Relaxed structures: GeSe

In GeSe, every Ge atom was replaced by Cd, Sn or Pb. Each began in the structure of GeSe, and the atoms and the lattice relaxed within its symmetry.

GeSe (R-3m), relaxed in LDA (VASP):
{"group": "R-3m", "cell": {"a": 3.746, "c": 21.992}, "sites": [["Ge", "6c", 0, 0, 0.1243], ["Se", "6c", 0, 0, 0.3966]]}

GeSe (R-3m), relaxed in BEEF-vdW (VASP) (doubtful: it relaxed to a cell whose proportions differ from the given one's by over 8%):
{"group": "R-3m", "cell": {"a": 3.837, "c": 25.86}, "sites": [["Ge", "6c", 0, 0, 0.1238], ["Se", "6c", 0, 0, 0.4046]]}

GeSe (R-3m), relaxed in r2SCAN+rVV10+SOC (our DFT code):
{"group": "R-3m", "cell": {"a": 3.757, "c": 23.279}, "sites": [["Ge", "6c", 0, 0, 0.1252], ["Se", "6c", 0, 0, 0.4011]]}

CdSe (R-3m), relaxed in r2SCAN+rVV10 (our DFT code):
{"group": "R-3m", "cell": {"a": 4.35, "c": 21.831}, "sites": [["Cd", "6c", 0, 0, 0.0931], ["Se", "6c", 0, 0, 0.4036]]}

CdSe (R-3m), relaxed in rVV10 (our DFT code):
{"group": "R-3m", "cell": {"a": 4.398, "c": 21.453}, "sites": [["Cd", "6c", 0, 0, 0.0978], ["Se", "6c", 0, 0, 0.4009]]}

CdSe (R-3m), relaxed in LDA (VASP):
{"group": "R-3m", "cell": {"a": 4.257, "c": 20.141}, "sites": [["Cd", "6c", 0, 0, 0.1014], ["Se", "6c", 0, 0, 0.4002]]}

CdSe (R-3m), relaxed in BEEF-vdW (VASP) (doubtful: it relaxed to a cell whose proportions differ from the given one's by over 8%):
{"group": "R-3m", "cell": {"a": 4.467, "c": 26.3}, "sites": [["Cd", "6c", 0, 0, 0.0895], ["Se", "6c", 0, 0, 0.406]]}

CdSe (R-3m), relaxed in r2SCAN+rVV10+SOC (our DFT code):
{"group": "R-3m", "cell": {"a": 4.348, "c": 21.81}, "sites": [["Cd", "6c", 0, 0, 0.0932], ["Se", "6c", 0, 0, 0.4036]]}

SnSe (R-3m), relaxed in LDA (VASP):
{"group": "R-3m", "cell": {"a": 4.038, "c": 22.628}, "sites": [["Se", "6c", 0, 0, 0.3887], ["Sn", "6c", 0, 0, 0.1179]]}

SnSe (R-3m), relaxed in BEEF-vdW (VASP) (doubtful: it relaxed to a cell whose proportions differ from the given one's by over 8%):
{"group": "R-3m", "cell": {"a": 4.126, "c": 26.997}, "sites": [["Se", "6c", 0, 0, 0.3986], ["Sn", "6c", 0, 0, 0.1188]]}

SnSe (R-3m), relaxed in r2SCAN+rVV10+SOC (our DFT code):
{"group": "R-3m", "cell": {"a": 4.05, "c": 24.183}, "sites": [["Se", "6c", 0, 0, 0.3944], ["Sn", "6c", 0, 0, 0.1195]]}

PbSe (R-3m), relaxed in r2SCAN+rVV10 (our DFT code):
{"group": "R-3m", "cell": {"a": 4.133, "c": 25.744}, "sites": [["Pb", "6c", 0, 0, 0.112], ["Se", "6c", 0, 0, 0.3881]]}

PbSe (R-3m), relaxed in rVV10 (our DFT code):
{"group": "R-3m", "cell": {"a": 4.247, "c": 24.966}, "sites": [["Pb", "6c", 0, 0, 0.1108], ["Se", "6c", 0, 0, 0.3848]]}

PbSe (R-3m), relaxed in LDA (VASP) (doubtful: it relaxed to a cell whose proportions differ from the given one's by over 8%):
{"group": "R-3m", "cell": {"a": 4.148, "c": 23.354}, "sites": [["Pb", "6c", 0, 0, 0.1118], ["Se", "6c", 0, 0, 0.3827]]}

PbSe (R-3m), relaxed in BEEF-vdW (VASP) (doubtful: it relaxed to a cell whose proportions differ from the given one's by over 8%):
{"group": "R-3m", "cell": {"a": 4.219, "c": 28.603}, "sites": [["Pb", "6c", 0, 0, 0.1125], ["Se", "6c", 0, 0, 0.3936]]}

SnSe (R-3m), held on the lattice of GeSe, relaxed in r2SCAN+rVV10 (our DFT code):
{"group": "R-3m", "cell": {"a": 3.757, "c": 23.242}, "sites": [["Se", "6c", 0, 0, 0.3864], ["Sn", "6c", 0, 0, 0.1191]]}

SnSe (R-3m), held on the lattice of GeSe, relaxed in rVV10 (our DFT code):
{"group": "R-3m", "cell": {"a": 3.86, "c": 23.485}, "sites": [["Se", "6c", 0, 0, 0.3844], ["Sn", "6c", 0, 0, 0.117]]}

SnSe (R-3m), held on the lattice of GeSe, relaxed in LDA (VASP):
{"group": "R-3m", "cell": {"a": 3.747, "c": 21.899}, "sites": [["Se", "6c", 0, 0, 0.3816], ["Sn", "6c", 0, 0, 0.1186]]}

SnSe (R-3m), held on the lattice of GeSe, relaxed in BEEF-vdW (VASP) (doubtful: it relaxed to a cell whose proportions differ from the given one's by over 8%):
{"group": "R-3m", "cell": {"a": 3.837, "c": 25.846}, "sites": [["Se", "6c", 0, 0, 0.3881], ["Sn", "6c", 0, 0, 0.1156]]}

SnSe (R-3m), held on the lattice of GeSe, relaxed in r2SCAN+rVV10+SOC (our DFT code):
{"group": "R-3m", "cell": {"a": 3.757, "c": 23.217}, "sites": [["Se", "6c", 0, 0, 0.3864], ["Sn", "6c", 0, 0, 0.1192]]}
